Relaxed structures: NaC

The crystal structure of NaC was changed from I41/acd to Immm, WC type or rocksalt. The composition was held, and the atoms and the lattice relaxed within each structure's symmetry.

NaC (I41/acd), relaxed in r2SCAN (VASP):
{"group": "I4_1/acd", "origin": 2, "cell": {"a": 6.712, "c": 12.495}, "sites": [["C", "16f", 0.0661, 0.1839, 0.625], ["Na", "16e", 0.1859, 0, 0.25]]}

NaC (I41/acd), relaxed in LDA (SIESTA):
{"group": "I4_1/acd", "origin": 2, "cell": {"a": 6.591, "c": 12.204}, "sites": [["C", "16f", 0.0688, 0.1812, 0.625], ["Na", "16e", 0.185, 0, 0.25]]}

NaC (Immm), relaxed in PBEsol (GPAW):
{"group": "Immm", "cell": {"a": 4.102, "b": 5.392, "c": 6.297}, "sites": [["C", "4g", 0, 0.383, 0], ["Na", "4i", 0, 0, 0.2447]]}

NaC (P-6m2), unstable to distortion according to a learned potential, relaxed in r2SCAN (VASP):
{"group": "P-6m2", "cell": {"a": 2.756, "c": 3.985}, "sites": [["C", "1d", "1/3", "2/3", 0.5], ["Na", "1a", 0, 0, 0]]}

NaC (P-6m2), unstable to distortion according to a learned potential, relaxed in PBEsol (GPAW):
{"group": "P-6m2", "cell": {"a": 2.711, "c": 4.004}, "sites": [["C", "1d", "1/3", "2/3", 0.5], ["Na", "1a", 0, 0, 0]]}

NaC (P-6m2), unstable to distortion according to a learned potential, relaxed in LDA (SIESTA):
{"group": "P-6m2", "cell": {"a": 2.678, "c": 3.951}, "sites": [["C", "1d", "1/3", "2/3", 0.5], ["Na", "1a", 0, 0, 0]]}

NaC (Fm-3m), relaxed in r2SCAN (VASP):
{"group": "Fm-3m", "cell": {"a": 5.028}, "sites": [["C", "4b", 0, 0, 0.5], ["Na", "4a", 0, 0, 0]]}

NaC (Fm-3m), relaxed in PBEsol (GPAW):
{"group": "Fm-3m", "cell": {"a": 5.003}, "sites": [["C", "4b", 0, 0, 0.5], ["Na", "4a", 0, 0, 0]]}

NaC (Fm-3m), relaxed in LDA (SIESTA):
{"group": "Fm-3m", "cell": {"a": 4.926}, "sites": [["C", "4b", 0, 0, 0.5], ["Na", "4a", 0, 0, 0]]}
